Crystal record: Co3Ag (P-6m2)

This crystal was derived from Co3Pd (P-6m2; itself made from Co by substitution) by replacing Pd by Ag.

How was it computed?
Structure relaxed by PBEsol in the program VASP. Also run on that structure: r2SCAN (GPAW). Relaxed separately: the machine-learned potential PET-OMat-S.

Computing times, on virtual CPUs of a shared server
Method | k-points | One run
PBEsol (VASP) | 18×18×5 | not given
r2SCAN (GPAW) | 18×18×5 | 6.5 min on 4 CPUs
PET-OMat-S | n/a | under 1 s on 1 CPU
One run is the wall time to compute the 4-atom cell from scratch, at fixed geometry with those k-points, plus any analysis of its bands, orbitals and charges, which differs between methods.

The plasma energy is the unscreened one, from the bands' slopes on the Fermi surface, which was sampled on a fine grid of its own, and not on the k-mesh. It is not the plasmon's energy, which is shifted by transitions between bands. Among metals that have been measured, Drude fits to optical data mostly come within 10% of such values for simple and noble metals. They are up to about 40% lower for transition metals and their compounds, and lower still for strongly correlated ones. The mean over directions is a root mean square. The spins were started parallel, and another order may lie lower.

What does the calculation predict?
Property | PBEsol | PET-OMat-S | r2SCAN
Formation energy (eV/atom) | 0.260 | 0.246 | n/a
Spin moment per atom (μB) | 1.19 | n/a | 1.34
Volume per atom (Å³) | 12.05 | 12.70 | n/a
Drude plasma energy (mean over directions), in eV | 5.64 | n/a | n/a

It has no band gap in PBEsol, and the states at the Fermi level are mainly Co d.

What is known of its stability?
At 0 K, PET-OMat-S finds no imaginary vibration in a supercell of 64 atoms. In PBEsol it is unstable against its elements.

Where are the atoms?
The crystal is hexagonal, P-6m2 (No. 187), with a = 2.581 Å, c = 8.351 Å. Its sites are Co 2h (1/3, 2/3, 0.225), 1e (2/3, 1/3, 0); Ag 1f (2/3, 1/3, 1/2).